Relaxed structures: AlB7P8

Hydrostatic pressure was applied to AlB7P8. The atoms and the lattice relaxed at each pressure.

AlB7P8 (P-6m2), at 1.5 GPa, relaxed in PBE+D3(BJ) (VASP):
{"group": "P-6m2", "cell": {"a": 6.571, "c": 6.583}, "sites": [["Al", "1e", "2/3", "1/3", 0], ["B", "1f", "2/3", "1/3", 0.5], ["B", "3j", 0.1656, 0.3313, 0], ["B", "3k", 0.1668, 0.3336, 0.5], ["P", "1a", 0, 0, 0], ["P", "1d", "1/3", "2/3", 0.5], ["P", "3j", 0.0358, 0.5179, 0], ["P", "3k", 0.3332, 0.1666, 0.5]]}

AlB7P8 (P-6m2), at 3 GPa, relaxed in PBE+D3(BJ) (VASP):
{"group": "P-6m2", "cell": {"a": 6.553, "c": 6.402}, "sites": [["Al", "1e", "2/3", "1/3", 0], ["B", "1f", "2/3", "1/3", 0.5], ["B", "3j", 0.1655, 0.3311, 0], ["B", "3k", 0.1668, 0.3336, 0.5], ["P", "1a", 0, 0, 0], ["P", "1d", "1/3", "2/3", 0.5], ["P", "3j", 0.036, 0.518, 0], ["P", "3k", 0.3332, 0.1666, 0.5]]}

AlB7P8 (P-6m2), at 4.5 GPa, relaxed in PBE+D3(BJ) (VASP):
{"group": "P-6m2", "cell": {"a": 6.537, "c": 6.256}, "sites": [["Al", "1e", "2/3", "1/3", 0], ["B", "1f", "2/3", "1/3", 0.5], ["B", "3j", 0.1654, 0.3309, 0], ["B", "3k", 0.1669, 0.3337, 0.5], ["P", "1a", 0, 0, 0], ["P", "1d", "1/3", "2/3", 0.5], ["P", "3j", 0.0363, 0.5181, 0], ["P", "3k", 0.3333, 0.1667, 0.5]]}
